Relaxed structures: Sr5Ca

Films of Sr5Ca were cut with (110) or (101) faces. Each has the bulk's composition, and bare surfaces. Indices refer to the conventional cell of the ordered crystal (P4/mmm). On the cubic axes of the simpler crystal in which Ca and Sr aren't told apart, (110) is of the type {110} and (101) is of the type {310}. The in-plane lattice was held at the bulk's, and all atoms relaxed.

Sr5Ca (P4/mmm), relaxed in r2SCAN (VASP):
{"group": "P4/mmm", "cell": {"a": 4.823, "c": 13.824}, "sites": [["Ca", "1d", 0.5, 0.5, 0.5], ["Sr", "1a", 0, 0, 0], ["Sr", "2g", 0, 0, 0.3445], ["Sr", "2h", 0.5, 0.5, 0.1726]]}

The (110) surface of Sr5Ca (P4/mmm), 13.1 Å film, relaxed in r2SCAN (VASP):
24
Lattice="13.8235 0 0 0 6.8209 0 0 0 22.8581" pbc="T T F"
Sr 2.375 0 6.443
Sr 11.448 0 6.443
Sr 0 3.41 6.44
Sr 4.733 3.41 6.439
Sr 9.09 3.41 6.439
Ca 6.912 0 6.525
Sr 0 0 9.738
Sr 2.366 3.41 9.729
Ca 6.912 3.41 9.721
Sr 11.457 3.41 9.729
Sr 4.737 0 9.761
Sr 9.086 0 9.761
Sr 2.366 0 13.129
Ca 6.912 0 13.138
Sr 11.457 0 13.129
Sr 0 3.41 13.12
Sr 4.737 3.41 13.097
Sr 9.086 3.41 13.097
Ca 6.912 3.41 16.333
Sr 0 0 16.418
Sr 4.733 0 16.419
Sr 9.09 0 16.419
Sr 2.375 3.41 16.415
Sr 11.448 3.41 16.415

The (110) surface of Sr5Ca (P4/mmm), 13.1 Å film, relaxed in PBEsol (GPAW):
24
Lattice="13.6766 0 0 0 6.5782 0 0 0 22.8581" pbc="T T F"
Sr 0 3.289 6.536
Sr 2.351 0 6.615
Sr 11.326 0 6.615
Sr 4.683 3.289 6.588
Sr 8.994 3.289 6.588
Ca 6.838 0 6.776
Ca 6.838 3.289 9.747
Sr 0 0 9.81
Sr 2.318 3.289 9.752
Sr 11.358 3.289 9.752
Sr 4.657 0 9.854
Sr 9.019 0 9.854
Sr 0 3.289 13.049
Sr 4.657 3.289 13.004
Sr 9.019 3.289 13.004
Sr 2.318 0 13.106
Ca 6.838 0 13.112
Sr 11.358 0 13.106
Ca 6.838 3.289 16.082
Sr 2.351 3.289 16.243
Sr 11.326 3.289 16.243
Sr 0 0 16.323
Sr 4.683 0 16.27
Sr 8.994 0 16.27

The (101) surface of Sr5Ca (P4/mmm), 13.2 Å film, relaxed in r2SCAN (VASP):
18
Lattice="14.6402 0 0 0 4.8231 0 0 0 24.8239" pbc="T T F"
Sr 8.724 0 6.399
Sr 1.943 2.412 6.393
Sr 13.113 0 7.568
Ca 5.829 2.412 8.032
Sr 10.134 2.412 9.421
Sr 2.985 0 9.54
Sr 14.525 2.412 10.722
Sr 7.16 0 10.971
Sr 11.609 0 12.412
Ca 4.289 2.412 12.412
Sr 1.417 0 13.853
Sr 8.693 2.412 14.102
Sr 5.592 0 15.284
Sr 13.083 2.412 15.403
Ca 2.749 2.412 16.792
Sr 10.105 0 17.256
Sr 14.493 0 18.425
Sr 6.634 2.412 18.43

The (101) surface of Sr5Ca (P4/mmm), 13.2 Å film, relaxed in PBEsol (GPAW):
18
Lattice="14.4459 0 0 0 4.6515 0 0 0 24.8239" pbc="T T F"
Sr 8.59 0 6.549
Sr 1.866 2.326 6.527
Sr 12.909 0 7.713
Ca 5.716 2.326 8.161
Sr 9.978 2.326 9.517
Sr 2.903 0 9.622
Sr 14.311 2.326 10.79
Sr 7.057 0 11.019
Sr 11.455 0 12.412
Ca 4.232 2.326 12.412
Sr 1.406 0 13.805
Sr 8.598 2.326 14.034
Sr 5.561 0 15.202
Sr 12.932 2.326 15.306
Ca 2.748 2.326 16.663
Sr 10.001 0 17.111
Sr 14.32 0 18.275
Sr 6.597 2.326 18.297
